Tetragonal Ti2Au2AlGa from first principles

This crystal was modelled from TiAuAl (F-43m) by replacing 50% of the Al by Tl in an ordered pattern, then replacing Tl by Ga.

How was it computed?
We optimised the atoms and lattice with plane-wave HSE06 in our DFT code, keeping the symmetry. For comparison we relaxed it with r2SCAN (our DFT code) and the hybrid HSEsol+SOC (our DFT code).

Computing times, on virtual CPUs of a shared AMD EPYC server
Method | k-points | One run
HSE06 (our DFT code) | 6×6×4 | 93 s on 2 CPUs
r2SCAN (our DFT code) | 6×6×4 | 37 s on 1 CPU
r2SCAN+rVV10 (VASP) | 6×6×4 | not given
MS1 (VASP) | 6×6×4 | not given
HSEsol+SOC (our DFT code) | 4×4×3 | 3.8 min on 2 CPUs
RPA@r2SCAN (VASP) | n/a | not given
PBEsol+DMFT (w2dynamics) | 10×10×8 | not given
One run is the wall time to compute the 6-atom cell from scratch, at fixed geometry with those k-points, plus any analysis of its bands, orbitals and charges, which differs between methods. Semilocal runs correct the energies, forces and stresses of HSEsol+SOC (our DFT code) for a coarse k-mesh, and a single run's time leaves them out. The RPA's time for a cell covers about twenty starts of its program, on the primitive cell and several k-meshes, which count as one run. DMFT's k-points and times are for primitive cells, which can have fewer atoms, and one run covers its bands and all the iterations of its loop.

HSEsol is HSE06's screened hybrid on PBEsol in place of PBE.

Where are the atoms?
data_Ti2Au2AlGa
_symmetry_space_group_name_H-M 'P-4m2'
_symmetry_Int_Tables_number 115
_cell_length_a 4.276
_cell_length_b 4.276
_cell_length_c 6.049
_cell_angle_alpha 90
_cell_angle_beta 90
_cell_angle_gamma 90
loop_
_atom_site_label
_atom_site_fract_x
_atom_site_fract_y
_atom_site_fract_z
Al1 0 0 0.5
Ga1 0.5 0.5 0
Ti1 0 0 0
Ti2 0.5 0.5 0.5
Au1 0.5 0 0.2534

What does the calculation predict?
Property | Method and value
Band gap (eV) | HSE06 gives 1.02, r2SCAN gives 0.81, HSEsol+SOC gives 1.01
Formation energy (eV/atom) | HSE06 gives −0.445, r2SCAN gives −0.501
Volume per atom (Å³) | HSE06 gives 18.43, r2SCAN gives 18.54, HSEsol+SOC gives 17.93
Bulk modulus (GPa) | HSE06 gives 134, r2SCAN gives 131, HSEsol+SOC gives 145
Harmonic-mean hole mass (m_e) | r2SCAN gives 1.40, HSEsol+SOC gives 1.00
Shear modulus (GPa) | HSE06 gives 59, r2SCAN gives 57, HSEsol+SOC gives 64

In HSE06 the gap is nearly direct. Dynamical mean-field theory (PBEsol+DMFT in w2dynamics; U = 3.7 eV and J = 0.57 eV on Ti d) describes the paramagnet at 600 K. Such results depend on U and J, and a gap is typically 0.6 eV off. The paramagnet is an insulator, whose states are 56% Ti d just below the gap and 86% just above. It has a gap of about 0.6 eV and no large unscreened d moment.

What is known of its stability?
At 0 K, PBEsol in the program VASP finds no imaginary vibration at the zone centre. The RPA's numerical error is about 5 meV per atom in a crystal with a clear gap and 15 in one without, or at times three times that, so it doesn't resolve smaller differences. In RPA@r2SCAN (VASP), at the HSE06 geometry, this crystal's formation energy from the elements is −0.398 eV/atom.